Na3RbAg2Bi2 (Pm)

Na3RbAg2Bi2 was built from Cs3RbAg2Bi2 (Pm) by replacing Cs by Na.

Our DFT code relaxed the cell in HSE06, with our DFT code's soft PAW datasets, plane waves to 420 eV, Gaussian smearing of 0.02 eV. A copy was also relaxed with r2SCAN (our DFT code) and the machine-learned potential PET-OMat-S+D3(BJ).

Computing times, on virtual CPUs of a shared AMD EPYC server
Method | k-points | One run
HSE06 (our DFT code) | 4×4×4 | 1.7 min on 2 CPUs
r2SCAN (our DFT code) | 4×4×4 | 70 s on 1 CPU
r2SCAN+rVV10 (VASP) | 4×4×4 | not given
LC-ωPBE (our DFT code) | 3×3×3 | 1.9 min on 1 CPU
PET-OMat-S+D3(BJ) | n/a | under 1 s on 1 CPU
One run is the wall time to compute the 8-atom cell from scratch, at fixed geometry with those k-points, plus any analysis of its bands, orbitals and charges, which differs between methods. Semilocal runs correct the energies, forces and stresses of LC-ωPBE (our DFT code) for a coarse k-mesh, and a single run's time leaves them out.

The cell's proportions changed by 23% as it relaxed. Spin-orbit coupling is left out of the properties listed below, though the crystal holds Bi.

Band gap (eV): HSE06 gives 0.69, r2SCAN gives 0.60
Formation energy (eV/atom): HSE06 gives −0.323, r2SCAN gives −0.338, PET-OMat-S+D3(BJ) gives −0.222
Volume per atom (Å³): HSE06 gives 31.37, r2SCAN gives 30.83, PET-OMat-S+D3(BJ) gives 29.38
Bulk modulus (GPa): PET-OMat-S+D3(BJ) gives 22
Harmonic-mean electron mass (m_e): r2SCAN gives 0.159

In HSE06 the gap is indirect. LC-ωPBE typically makes a semiconductor's gap 4.5 eV too wide. The hybrid LC-ωPBE in our DFT code disagrees on the band gap, giving 4.43 eV. PBEsol in our DFT code disagrees on the band gap, giving 0.27 eV.

At 0 K, HSE06 finds no imaginary vibration at the zone centre.

The crystal is monoclinic (Pm). Its primitive cell in POSCAR format:
Na3RbAg2Bi2
1.0
6.9501 0 0.4048
0 5.972 0
-1.595 0 5.9541
Rb Ag Na Bi
1 2 3 2
Direct
0.3015 0.5 0.27
0.484 0.2468 0.8269
0.484 0.7532 0.8269
0.9723 0 0.9995
0.6571 0 0.363
0.9623 0.5 0.6508
0.1799 0 0.5686
0.776 0.5 0.0975